Relaxed structures: KScO2

A uniaxial stress strained KScO2 along [1-100]. Positive strain is tensile. Indices refer to the conventional cell of the ordered crystal (R-3m). The atoms and the rest of the lattice relaxed, so that the only stress is the imposed one.

KScO2 (R-3m), relaxed in LDA (SIESTA):
{"group": "R-3m", "cell": {"a": 3.168, "c": 17.893}, "sites": [["K", "3a", 0, 0, 0], ["O", "6c", 0, 0, 0.2267], ["Sc", "3b", 0, 0, 0.5]]}

KScO2 (R-3m), -3% uniaxial strain along [1-100], relaxed in PBEsol (VASP):
{"group": "C2/m", "cell": {"a": 5.386, "b": 3.234, "c": 6.371, "beta": 106.93}, "sites": [["K", "2a", 0, 0, 0], ["O", "4i", 0.2274, 0, 0.6798], ["Sc", "2d", 0, 0.5, 0.5]]}

KScO2 (R-3m), -3% uniaxial strain along [1-100], relaxed in LDA (SIESTA):
{"group": "C2/m", "cell": {"a": 5.323, "b": 3.195, "c": 6.27, "beta": 107.06}, "sites": [["K", "2a", 0, 0, 0], ["O", "4i", 0.2277, 0, 0.6812], ["Sc", "2d", 0, 0.5, 0.5]]}

KScO2 (R-3m), -1.5% uniaxial strain along [1-100], relaxed in PBEsol (VASP):
{"group": "C2/m", "cell": {"a": 5.469, "b": 3.219, "c": 6.356, "beta": 106.9}, "sites": [["K", "2a", 0, 0, 0], ["O", "4i", 0.2268, 0, 0.6793], ["Sc", "2d", 0, 0.5, 0.5]]}

KScO2 (R-3m), -1.5% uniaxial strain along [1-100], relaxed in LDA (SIESTA):
{"group": "C2/m", "cell": {"a": 5.405, "b": 3.18, "c": 6.253, "beta": 107.02}, "sites": [["K", "2a", 0, 0, 0], ["O", "4i", 0.2273, 0, 0.6807], ["Sc", "2d", 0, 0.5, 0.5]]}

KScO2 (R-3m), +1.5% uniaxial strain along [1-100], relaxed in PBEsol (VASP):
{"group": "C2/m", "cell": {"a": 5.636, "b": 3.194, "c": 6.334, "beta": 107.1}, "sites": [["K", "2a", 0, 0, 0], ["O", "4i", 0.2256, 0, 0.6783], ["Sc", "2d", 0, 0.5, 0.5]]}

KScO2 (R-3m), +1.5% uniaxial strain along [1-100], relaxed in LDA (SIESTA):
{"group": "C2/m", "cell": {"a": 5.569, "b": 3.157, "c": 6.226, "beta": 107.15}, "sites": [["K", "2a", 0, 0, 0], ["O", "4i", 0.2261, 0, 0.6797], ["Sc", "2d", 0, 0.5, 0.5]]}

KScO2 (R-3m), +3% uniaxial strain along [1-100], relaxed in PBEsol (VASP):
{"group": "C2/m", "cell": {"a": 5.719, "b": 3.183, "c": 6.326, "beta": 107.3}, "sites": [["K", "2a", 0, 0, 0], ["O", "4i", 0.2248, 0, 0.6778], ["Sc", "2d", 0, 0.5, 0.5]]}

KScO2 (R-3m), +3% uniaxial strain along [1-100], relaxed in LDA (SIESTA):
{"group": "C2/m", "cell": {"a": 5.652, "b": 3.146, "c": 6.216, "beta": 107.35}, "sites": [["K", "2a", 0, 0, 0], ["O", "4i", 0.2255, 0, 0.6793], ["Sc", "2d", 0, 0.5, 0.5]]}

KScO2 (R-3m), +3% uniaxial strain along [1-100], other dimensions held, relaxed in PBEsol (VASP):
{"group": "C2/m", "cell": {"a": 5.719, "b": 3.206, "c": 6.36, "beta": 107.44}, "sites": [["K", "2a", 0, 0, 0], ["O", "4i", 0.2251, 0, 0.677], ["Sc", "2d", 0, 0.5, 0.5]]}

KScO2 (R-3m), +3% uniaxial strain along [1-100], other dimensions held, relaxed in LDA (SIESTA):
{"group": "C2/m", "cell": {"a": 5.652, "b": 3.168, "c": 6.255, "beta": 107.53}, "sites": [["K", "2a", 0, 0, 0], ["O", "4i", 0.2259, 0, 0.6784], ["Sc", "2d", 0, 0.5, 0.5]]}
